Relaxed structures: Zr2CS

One point defect at a time was put into Zr2CS: C vacancy; Zr-on-C antisite; Zr vacancy. The perfect cell has 32 atoms. Its lattice was held, and the atoms relaxed.

A neutral C vacancy in Zr2CS (P63/mmc), 32-atom cell, relaxed in r2SCAN (VASP):
{"group": "P-3m1", "cell": {"a": 6.855, "c": 12.199}, "sites": [["C", "1a", 0, 0, 0], ["C", "3e", 0, 0.5, 0], ["C", "3f", 0, 0.5, 0.5], ["S", "2d", "1/3", "2/3", 0.2536], ["S", "6i", 0.1663, 0.3326, 0.7501], ["Zr", "2d", "1/3", "2/3", 0.6013], ["Zr", "2d", "1/3", "2/3", 0.9006], ["Zr", "6i", 0.1657, 0.3314, 0.1005], ["Zr", "6i", 0.1716, 0.3432, 0.3955]]}

A neutral C vacancy in Zr2CS (P63/mmc), 32-atom cell, relaxed in PBE (VASP):
{"group": "P-3m1", "cell": {"a": 6.846, "c": 12.224}, "sites": [["C", "1a", 0, 0, 0], ["C", "3e", 0, 0.5, 0], ["C", "3f", 0, 0.5, 0.5], ["S", "2d", "1/3", "2/3", 0.2535], ["S", "6i", 0.1662, 0.3324, 0.75], ["Zr", "2d", "1/3", "2/3", 0.6016], ["Zr", "2d", "1/3", "2/3", 0.9003], ["Zr", "6i", 0.1658, 0.3316, 0.1007], ["Zr", "6i", 0.1718, 0.3436, 0.3954]]}

A neutral Zr-on-C antisite in Zr2CS (P63/mmc), 32-atom cell, relaxed in r2SCAN (VASP):
{"group": "P3m1", "cell": {"a": 6.855, "c": 12.199}, "sites": [["C", "1b", "1/3", "2/3", 0.0019], ["C", "3d", 0.3323, 0.1662, 0.0004], ["C", "3d", 0.3349, 0.1674, 0.4866], ["S", "1a", 0, 0, 0.7698], ["S", "1c", "2/3", "1/3", 0.249], ["S", "3d", 0.1685, 0.337, 0.2464], ["S", "3d", 0.5024, 0.0048, 0.7492], ["Zr", "1a", 0, 0, 0.0995], ["Zr", "1a", 0, 0, 0.3864], ["Zr", "1b", "1/3", "2/3", 0.5863], ["Zr", "1c", "2/3", "1/3", 0.5943], ["Zr", "1c", "2/3", "1/3", 0.9008], ["Zr", "3d", 0.0035, 0.5017, 0.3977], ["Zr", "3d", 0.134, 0.2681, 0.5987], ["Zr", "3d", 0.1683, 0.3366, 0.9012], ["Zr", "3d", 0.5006, 0.0012, 0.1001]]}

A neutral Zr-on-C antisite in Zr2CS (P63/mmc), 32-atom cell, relaxed in PBE (VASP):
{"group": "P3m1", "cell": {"a": 6.846, "c": 12.224}, "sites": [["C", "1b", "1/3", "2/3", 0.002], ["C", "3d", 0.3327, 0.1664, 0.0003], ["C", "3d", 0.3345, 0.1672, 0.4872], ["S", "1a", 0, 0, 0.7699], ["S", "1c", "2/3", "1/3", 0.2491], ["S", "3d", 0.1685, 0.337, 0.2465], ["S", "3d", 0.5021, 0.0042, 0.7487], ["Zr", "1a", 0, 0, 0.0998], ["Zr", "1a", 0, 0, 0.3864], ["Zr", "1b", "1/3", "2/3", 0.5837], ["Zr", "1c", "2/3", "1/3", 0.5948], ["Zr", "1c", "2/3", "1/3", 0.9005], ["Zr", "3d", 0.0015, 0.5007, 0.3967], ["Zr", "3d", 0.1339, 0.2679, 0.5999], ["Zr", "3d", 0.1684, 0.3368, 0.9011], ["Zr", "3d", 0.5006, 0.0012, 0.1004]]}

A neutral Zr vacancy in Zr2CS (P63/mmc), 32-atom cell, relaxed in r2SCAN (VASP):
{"group": "P3m1", "cell": {"a": 6.855, "c": 12.199}, "sites": [["C", "1b", "1/3", "2/3", 0.4958], ["C", "1b", "1/3", "2/3", 0.9991], ["C", "3d", 0.3329, 0.1665, 0.001], ["C", "3d", 0.3513, 0.1756, 0.5054], ["S", "1a", 0, 0, 0.7487], ["S", "1c", "2/3", "1/3", 0.2507], ["S", "3d", 0.0034, 0.5017, 0.7504], ["S", "3d", 0.1665, 0.333, 0.2471], ["Zr", "1a", 0, 0, 0.1044], ["Zr", "1c", "2/3", "1/3", 0.6049], ["Zr", "1c", "2/3", "1/3", 0.9009], ["Zr", "3d", 0.0037, 0.5019, 0.1018], ["Zr", "3d", 0.162, 0.3239, 0.5946], ["Zr", "3d", 0.1657, 0.3313, 0.8998], ["Zr", "3d", 0.5017, 0.0033, 0.3986]]}

A neutral Zr vacancy in Zr2CS (P63/mmc), 32-atom cell, relaxed in PBE (VASP):
{"group": "P3m1", "cell": {"a": 6.846, "c": 12.224}, "sites": [["C", "1b", "1/3", "2/3", 0.4959], ["C", "1b", "1/3", "2/3", 0.9991], ["C", "3d", 0.333, 0.1665, 0.0011], ["C", "3d", 0.3501, 0.175, 0.5049], ["S", "1a", 0, 0, 0.7488], ["S", "1c", "2/3", "1/3", 0.2509], ["S", "3d", 0.0032, 0.5016, 0.7503], ["S", "3d", 0.1662, 0.3324, 0.2473], ["Zr", "1a", 0, 0, 0.1042], ["Zr", "1c", "2/3", "1/3", 0.6048], ["Zr", "1c", "2/3", "1/3", 0.9006], ["Zr", "3d", 0.0037, 0.5019, 0.1021], ["Zr", "3d", 0.1622, 0.3245, 0.595], ["Zr", "3d", 0.1657, 0.3315, 0.8995], ["Zr", "3d", 0.5016, 0.0031, 0.3986]]}
